Zn3Hg3S3TeSe2 (P31m)

Zn3Hg3S3TeSe2 was derived from CdHgSTe (P3m1; itself made from CdTe by substitution) by replacing 66.7% of the Te by Se in an ordered pattern, then replacing Cd by Zn.

How was it computed?
The geometry is from PBEsol (VASP, 450 eV cutoff) under symmetry constraints. Single-point runs followed with the hybrid HSE06 (VASP). Values from the machine-learned potential PET-OMAD-S follow a separate relaxation.

Computing times, on virtual CPUs of a shared server
Method | k-points | One run
PBEsol (VASP) | 4×4×4 | 3.8 min on 1 CPU
HSE06 (VASP) | 2×2×2 | 5.4 min on 4 CPUs
PET-OMAD-S | n/a | under 1 s on 1 CPU
One run is the wall time to compute the 12-atom cell from scratch, at fixed geometry with those k-points, plus any analysis of its bands, orbitals and charges, which differs between methods.

Spin-orbit coupling is left out of the properties listed below, though the crystal holds Hg and Te. The formation energy's elemental references include the S8 molecule.

Where are the atoms?
The crystal is trigonal (P31m). Its primitive cell in extended XYZ format, in Å:
12
Lattice="0 0 6.7464 0 7.13 0 -6.1748 3.565 0" pbc="T T T"
S -6.141 5.961 2.397
S -2.058 5.903 2.397
S -4.15 2.396 2.397
Zn -6.07 6.002 0.083
Zn -2.058 5.82 0.083
Zn -4.222 2.437 0.083
Se -4.117 4.753 6.011
Se 0 4.753 6.011
Te -2.058 1.188 5.993
Hg -4.117 4.753 3.368
Hg 0 4.753 3.368
Hg -2.058 1.188 3.23

What is known of its stability?
At 0 K, PET-OMAD-S finds no imaginary vibration in a supercell of 24 atoms.

What does the calculation predict?
Band gap (eV): PBEsol gives 0.14, HSE06 gives 1.19
Formation energy (eV/atom): PBEsol gives −0.396, PET-OMAD-S gives −0.408
Volume per atom (Å³): PBEsol gives 24.75, PET-OMAD-S gives 24.63
Bulk modulus (GPa): PET-OMAD-S gives 57

The PBEsol gap is so narrow that the bands may be crossed or inverted.